Relaxed structures: BSb

Sheets with different numbers of (010) layers were taken from layered BSb, stacked as in the bulk. Each sheet stands free in vacuum, and its atoms and in-plane lattice relaxed.

A sheet of BSb (Fmm2), 1 layer, relaxed in rev-vdW-DF2 (Quantum ESPRESSO):
2
Lattice="3.7246 -0.0115 0 -1.8524 3.2313 0 0 0 13" pbc="T T F"
B 0 0 6.5
Sb 0.006 2.15 6.5

A sheet of BSb (Fmm2), 2 layers, relaxed in rev-vdW-DF2 (Quantum ESPRESSO) (doubtful: the cell's symmetry or starting geometry may have kept it from a lower structure):
4
Lattice="3.7216 -0.0074 0 -1.8474 3.2307 0 0 0 16.7965" pbc="T T F"
B 3.721 -0.007 6.406
Sb 0.01 2.151 6.408
Sb 2.794 0.532 10.389
B 0.936 1.612 10.391

A sheet of BSb (Fmm2), 3 layers, relaxed in rev-vdW-DF2 (Quantum ESPRESSO) (doubtful: the cells may differ in a second way, such as a distortion that only some of them made, so their differences needn't come from the stated change):
6
Lattice="3.7187 -0.0114 0 -1.8495 3.2262 0 0 0 20.5929" pbc="T T F"
Sb -0.303 2.327 6.705
B 3.409 0.169 7.218
Sb 3.41 0.168 10.296
B 1.554 1.247 10.296
B 3.409 0.169 13.375
Sb -0.303 2.327 13.888
